Relaxed structures: Hf3VS8

In Hf3VS8, every Hf atom was replaced by Ti or Zr. Each began in the structure of Hf3VS8, and the atoms and the lattice relaxed within its symmetry.

Ti3VS8 (P2/m), held on the lattice of Hf3VS8, spin-polarized, relaxed in PBE+D3(BJ) (GPAW):
{"group": "P2/m", "cell": {"a": 6.11, "b": 3.521, "c": 11.37, "beta": 90.08}, "sites": [["S", "2m", 0.331, 0, 0.6197], ["S", "2m", 0.3335, 0, 0.1207], ["S", "2n", 0.1602, 0.5, 0.3817], ["S", "2n", 0.1664, 0.5, 0.8794], ["Ti", "1a", 0, 0, 0], ["Ti", "1e", 0.5, 0.5, 0], ["Ti", "1h", 0.5, 0.5, 0.5], ["V", "1c", 0, 0, 0.5]]}
